Tetragonal In3CuCl4 from first principles

In3CuCl4 was built from Ag3CuCl4 (I-42m) by replacing Ag by In.

PBEsol: plane-wave DFT (our DFT code), gave the structure
HSE06: hybrid DFT (our DFT code), relaxed for itself
PET-OMat-S: machine-learned potential, relaxed for itself

Computing times, on virtual CPUs of a shared AMD EPYC server
Method | k-points | One run
PBEsol (our DFT code) | 6×6×6 | 50 s on 1 CPU
mBEEF (VASP) | 6×6×6 | not given
SOGGA11-X (VASP) | 3×3×3 | not given
HSE06 (our DFT code) | 3×3×3 | 72 s on 1 CPU
PET-OMat-S | n/a | under 1 s on 1 CPU
One run is the wall time to compute the 8-atom cell from scratch, at fixed geometry with those k-points, plus any analysis of its bands, orbitals and charges, which differs between methods. Semilocal runs correct the energies, forces and stresses of SOGGA11-X (VASP) and HSE06 (our DFT code) for a coarse k-mesh, and a single run's time leaves them out.

A machine-learned potential finds that this structure, once disturbed, distorts and gains at least 63 meV per atom. The HSE06 k-mesh is coarse, which can put its gap about 0.1 eV off.

{"space_group": "I-42m (No. 121)", "abc_angstrom": [6.563, 6.563, 12.607], "angles": [90, 90, 90], "sites": [["Cl", "8i", 0.2963, 0.2963, 0.102], ["Cu", "2b", 0, 0, 0.5], ["In", "2a", 0, 0, 0], ["In", "4d", 0, 0.5, 0.25]]}

At 0 K, PBEsol finds it unstable, with imaginary vibration at the zone centre (down to 49i cm⁻¹).

Property | Method and value
Band gap (eV) | PBEsol gives 1.35, HSE06 gives 2.60
Formation energy (eV/atom) | PBEsol gives −0.587, HSE06 gives −0.716, PET-OMat-S gives −0.790
Volume per atom (Å³) | PBEsol gives 33.94, HSE06 gives 36.69, PET-OMat-S gives 36.46
Harmonic-mean electron mass (m_e) | PBEsol gives 0.747, HSE06 gives 0.827

In PBEsol the gap is indirect; the valence edge is mainly Cu d and Cl p; the conduction edge is mainly In p. SOGGA11-X typically makes a semiconductor's gap 1.6 eV too wide. The hybrid SOGGA11-X in the program VASP disagrees on the band gap, giving 4.03 eV. Local-orbital vdW-DF2 in the program SIESTA has no result, as it relaxes the parent to another structure. r2SCAN in our DFT code has no result, as its cell changes shape by over a third as it relaxes.